Monoclinic V11MnB6C2 from first principles

The starting structure is that of V11FeB8 (P2/m), with Fe replaced by Mn, and the B on one of its sites replaced by C.

Method
VASP relaxed the atoms and the lattice in PBE, with PBE PAW potentials (B, C, V_pv, Mn_pv), a 520 eV cutoff, Gaussian smearing of 0.1 eV and 5×9×3 k-points along the computed cell's own vectors. The spins are collinear and spin–orbit coupling is left out, so no moment has an orbital part. An atom's moment is the part within a sphere round it, so the atoms' moments needn't add up to the cell's.

Computing times, on virtual CPUs of a shared Intel Xeon server
Method | k-points | Work | Runs | Total CPU time
PBE (VASP) | 5×9×3 | 1 cell of 20 atoms, relaxed | 4 | 3.6 h
A total includes any relaxation, mostly from another method's geometry, and further runs for band edges, spin states, other properties or references, whose cells and meshes can differ.

The PBE formation energy is against the pure elements, each relaxed by the same method, and has no fitted corrections. In a test on known compounds, such values lay typically 0.05 eV per atom from measured enthalpies, and over 0.18 in one case of ten. It doesn't show whether the crystal is stable against other compounds.

Results
Net spin moment of the 20-atom cell: PBE gives 0.00 μB
Formation energy: PBE gives −0.645 eV/atom
Volume: PBE gives 9.57 Å³ per atom

In PBE the state given has no atom with a moment of 0.1 μB or more, and no gap or one of under 0.1 eV. Its spins started with sizes of 2.5 μB on V and 4 μB on Mn. The crystal was first relaxed from a start with parallel spins, and two other patterns of signs were then tried at that geometry. Both ended with much the same moments as the first. An order that wasn't tried may lie lower. The relaxation kept the symmetry of the atoms and their starting spins. Any distortions of under 0.02 Å were then averaged out.

Structure
The crystal is monoclinic (P2/m). Its 20-atom cell in extended XYZ format, in Å:
20
Lattice="5.6355 0 0.0018 0 3.013 0 -0.0062 0 11.2671" pbc="T T T"
B 3.421 0 7.819
B 2.209 0 3.45
B 4.986 0 5.012
B 5.002 0 10.641
B 0.643 0 6.257
B 0.628 0 0.628
C 3.434 0 2.217
C 2.195 0 9.052
V 1.012 1.507 4.637
V 1.016 1.507 10.238
V 4.617 1.507 6.632
V 4.613 1.507 1.031
V 1.811 1.507 7.461
V 1.843 1.507 1.817
V 3.818 1.507 3.808
V 3.787 1.507 9.452
V 2.818 0 0.001
V 0.009 0 8.448
V 5.62 0 2.821
Mn 2.815 0 5.634

Spin moments in μB, in the same order of atoms:
PBE: 0.00 0.00 0.00 0.00 0.00 0.00 0.00 0.00 0.00 0.00 0.00 0.00 0.00 0.00 0.00 0.00 0.00 0.00 0.00 0.00